Relaxed structures: Si3N4

The amount of Ga in Si3N4 was varied, by putting it in place of one Si atom in cells of 28 and 14 atoms. In each cell the atoms and the lattice relaxed.

Ga substituting for Si in Si3N4 (P63/m), 8.33% Ga, spin-polarized, relaxed in PBEsol (VASP):
28
Lattice="0 0 5.8579 7.6606 -0.0047 0 3.8262 6.6773 0" pbc="T T T"
N 6.22 6.533 0.638
Si 5.215 1.162 0.73
Si 2.217 1.546 0.708
N 3.826 2.212 0.708
N 6.63 2.2 0.734
Si 4.034 3.941 0.726
N 10.115 4.685 0.715
N 5.254 0.198 2.197
N 1.397 1.959 2.197
Si 7.472 2.678 2.197
N 4.78 4.374 2.197
N 7.762 4.371 2.197
Si 9.304 5.128 2.197
Ga 6.27 5.526 2.197
Si 5.215 1.162 3.664
Si 2.217 1.546 3.685
N 3.826 2.212 3.685
N 6.63 2.2 3.66
Si 4.034 3.941 3.668
N 10.115 4.685 3.679
N 6.22 6.533 3.755
N 5.271 0.205 5.126
N 1.38 2.093 5.126
Si 7.429 2.733 5.126
N 4.864 4.433 5.126
N 7.634 4.476 5.126
Si 9.259 5.144 5.126
Si 6.224 5.538 5.126

Ga substituting for Si in Si3N4 (P63/m), 16.7% Ga, spin-polarized, relaxed in PBEsol (VASP):
14
Lattice="0 0 2.9396 7.7187 -0.0156 0 3.8453 6.7456 0" pbc="T T T"
Si 5.244 1.169 0.735
Si 2.239 1.586 0.735
N 3.856 2.234 0.735
N 6.681 2.202 0.735
Si 4.033 3.972 0.735
N 10.182 4.735 0.735
N 6.28 6.664 0.735
N 5.296 0.197 2.205
N 1.403 2.06 2.205
Si 7.511 2.713 2.205
N 4.802 4.4 2.205
N 7.789 4.424 2.205
Si 9.348 5.185 2.205
Ga 6.284 5.569 2.205
